Relaxed structures: W4MoC5

Hydrostatic pressure was applied to W4MoC5. The atoms and the lattice relaxed at each pressure.

W4MoC5 (Cm), at 5 GPa, relaxed in r2SCAN (VASP):
{"group": "Cm", "cell": {"a": 7.567, "b": 2.903, "c": 9.858, "beta": 107.66}, "sites": [["C", "2a", 0.0997, 0, 0.233], ["C", "2a", 0.2005, 0.5, 0.6333], ["C", "2a", 0.2999, 0, 0.0336], ["C", "2a", 0.3998, 0.5, 0.4334], ["C", "2a", 0.4998, 0, 0.8332], ["Mo", "2a", 0.0995, 0.5, 0.3997], ["W", "2a", 0.2001, 0, 0.7999], ["W", "2a", 0.3006, 0.5, 0.2008], ["W", "2a", 0.4002, 0, 0.5997], ["W", "2a", 0.4999, 0.5, 0]]}

W4MoC5 (Cm), at 5 GPa, relaxed in PBEsol (VASP):
{"group": "Cm", "cell": {"a": 7.534, "b": 2.887, "c": 9.818, "beta": 107.76}, "sites": [["C", "2a", 0.0997, 0, 0.2334], ["C", "2a", 0.2003, 0.5, 0.6331], ["C", "2a", 0.2999, 0, 0.0336], ["C", "2a", 0.3999, 0.5, 0.4333], ["C", "2a", 0.4998, 0, 0.8331], ["Mo", "2a", 0.0996, 0.5, 0.3997], ["W", "2a", 0.2001, 0, 0.7999], ["W", "2a", 0.3007, 0.5, 0.2009], ["W", "2a", 0.4002, 0, 0.5996], ["W", "2a", 0.5, 0.5, 0.0001]]}

W4MoC5 (Cm), at 10 GPa, relaxed in r2SCAN (VASP):
{"group": "Cm", "cell": {"a": 7.539, "b": 2.891, "c": 9.824, "beta": 107.71}, "sites": [["C", "2a", 0.0997, 0, 0.2331], ["C", "2a", 0.2004, 0.5, 0.6333], ["C", "2a", 0.2999, 0, 0.0336], ["C", "2a", 0.3998, 0.5, 0.4334], ["C", "2a", 0.4998, 0, 0.8331], ["Mo", "2a", 0.0995, 0.5, 0.3997], ["W", "2a", 0.2001, 0, 0.7999], ["W", "2a", 0.3006, 0.5, 0.2008], ["W", "2a", 0.4002, 0, 0.5997], ["W", "2a", 0.4999, 0.5, 0.0001]]}

W4MoC5 (Cm), at 10 GPa, relaxed in PBEsol (VASP):
{"group": "Cm", "cell": {"a": 7.506, "b": 2.874, "c": 9.784, "beta": 107.81}, "sites": [["C", "2a", 0.0998, 0, 0.2334], ["C", "2a", 0.2002, 0.5, 0.633], ["C", "2a", 0.2999, 0, 0.0336], ["C", "2a", 0.3999, 0.5, 0.4333], ["C", "2a", 0.4998, 0, 0.8331], ["Mo", "2a", 0.0996, 0.5, 0.3997], ["W", "2a", 0.2001, 0, 0.7999], ["W", "2a", 0.3007, 0.5, 0.2009], ["W", "2a", 0.4001, 0, 0.5996], ["W", "2a", 0.5, 0.5, 0.0001]]}

W4MoC5 (Cm), at 20 GPa, relaxed in r2SCAN (VASP):
{"group": "Cm", "cell": {"a": 7.488, "b": 2.867, "c": 9.759, "beta": 107.81}, "sites": [["C", "2a", 0.0998, 0, 0.2332], ["C", "2a", 0.2003, 0.5, 0.6331], ["C", "2a", 0.2999, 0, 0.0336], ["C", "2a", 0.3999, 0.5, 0.4334], ["C", "2a", 0.4998, 0, 0.8331], ["Mo", "2a", 0.0996, 0.5, 0.3997], ["W", "2a", 0.2001, 0, 0.7999], ["W", "2a", 0.3006, 0.5, 0.2009], ["W", "2a", 0.4002, 0, 0.5996], ["W", "2a", 0.5, 0.5, 0.0001]]}

W4MoC5 (Cm), at 20 GPa, relaxed in PBEsol (VASP):
{"group": "Cm", "cell": {"a": 7.456, "b": 2.852, "c": 9.721, "beta": 107.92}, "sites": [["C", "2a", 0.0998, 0, 0.2335], ["C", "2a", 0.2002, 0.5, 0.6329], ["C", "2a", 0.2999, 0, 0.0336], ["C", "2a", 0.4, 0.5, 0.4333], ["C", "2a", 0.4997, 0, 0.8331], ["Mo", "2a", 0.0996, 0.5, 0.3998], ["W", "2a", 0.2, 0, 0.7999], ["W", "2a", 0.3007, 0.5, 0.201], ["W", "2a", 0.4001, 0, 0.5995], ["W", "2a", 0.5, 0.5, 0.0001]]}
